Crystal record: Hg7S6Se (R3m)

This crystal was built from Cd7S6Se (R3m; itself made from CdS by substitution) by replacing Cd by Hg.

Method
Structure relaxed by PBE in the program VASP. Relaxed separately: the machine-learned potential SevenNet-l3i5.

Computing times, on virtual CPUs of a shared server
Method | k-points | One run
PBE (VASP) | 7×7×7 | 3.1 min on 8 CPUs
SevenNet-l3i5 | n/a | under 1 s on 1 CPU
One run is the wall time to compute the 14-atom cell from scratch, at fixed geometry with those k-points, plus any analysis of its bands, orbitals and charges, which differs between methods.

The formation energy's elemental references include the S8 molecule.

Properties
Method | Formation energy (eV/atom) | Volume per atom (Å³) | Bulk modulus (GPa)
PBE | −0.132 | 27.55 | n/a
SevenNet-l3i5 | −0.146 | 27.61 | 48

It has no band gap in PBE. Local-orbital LDA in the program CP2K disagrees on the volume per atom, giving 25.25 Å³. The force field Stillinger-Weber disagrees on the volume per atom, giving 25.52 Å³.

Stability
At 0 K, SevenNet-l3i5 finds no imaginary vibration in a supercell of 56 atoms.

Structure
The crystal is trigonal (R3m). Its primitive cell in extended XYZ format, in Å:
14
Lattice="4.2695 0 0 2.1347 3.6975 0 0 -2.465 24.4319" pbc="T T T"
S 4.269 0 2.681
S 2.135 1.232 6.132
S 4.269 2.465 9.582
S 4.269 0 13.031
S 2.135 1.232 16.481
S 4.269 0 23.66
Se 2.135 -1.232 20.036
Hg 4.269 0 0.085
Hg 2.135 1.232 3.534
Hg 4.269 2.465 6.982
Hg 4.269 0 10.429
Hg 2.135 1.232 13.876
Hg 2.135 -1.232 17.326
Hg 4.269 0 21.079